Crystal record: TiZr2NbB4 (R3m)

TiZr2NbB4 was derived from TiZr2NbC4 (R3m; itself made from ZrC by substitution) by replacing C by B.

How was it computed?
PBEsol: plane-wave DFT (VASP), gave the structure
PET-MAD-S 1.6: machine-learned potential, relaxed for itself

Computing times, on virtual CPUs of a shared server
Method | k-points | One run
PBEsol (VASP) | 13×13×13 | 3.1 min on 6 CPUs
r2SCAN+rVV10 (VASP) | 13×13×13 | 5.9 min on 8 CPUs
PET-MAD-S 1.6 | n/a | under 1 s on 1 CPU
One run is the wall time to compute the 8-atom cell from scratch, at fixed geometry with those k-points, plus any analysis of its bands, orbitals and charges, which differs between methods.

The density of states is a broadened average over interpolated bands, and can be 20% or more from the value at the Fermi level itself.

Where are the atoms?
The crystal is trigonal (R3m). Its primitive cell in extended XYZ format, in Å:
8
Lattice="-3.3198 0 0 1.6599 -2.875 0 1.6599 0.9583 10.8683" pbc="T T T"
B 1.66 -0.958 9.492
B 0 -1.917 6.589
B 0 0 4.112
B -1.66 -0.958 1.544
Ti -1.66 -0.958 5.36
Zr 0 0 0.088
Zr 0 0 8.039
Nb 0 -1.917 2.815

What does the calculation predict?
Property | PBEsol | PET-MAD-S 1.6
Formation energy (eV/atom) | −0.437 | −0.459
Volume per atom (Å³) | 12.97 | 13.37
Bulk modulus (GPa) | n/a | 165
Density of states at E_F (states/eV per atom) | 0.50 | n/a

It has no band gap in PBEsol, and the states at the Fermi level are mainly B p and Zr d.

What is known of its stability?
At 0 K, PET-MAD-S 1.6 finds no imaginary vibration in a supercell of 32 atoms.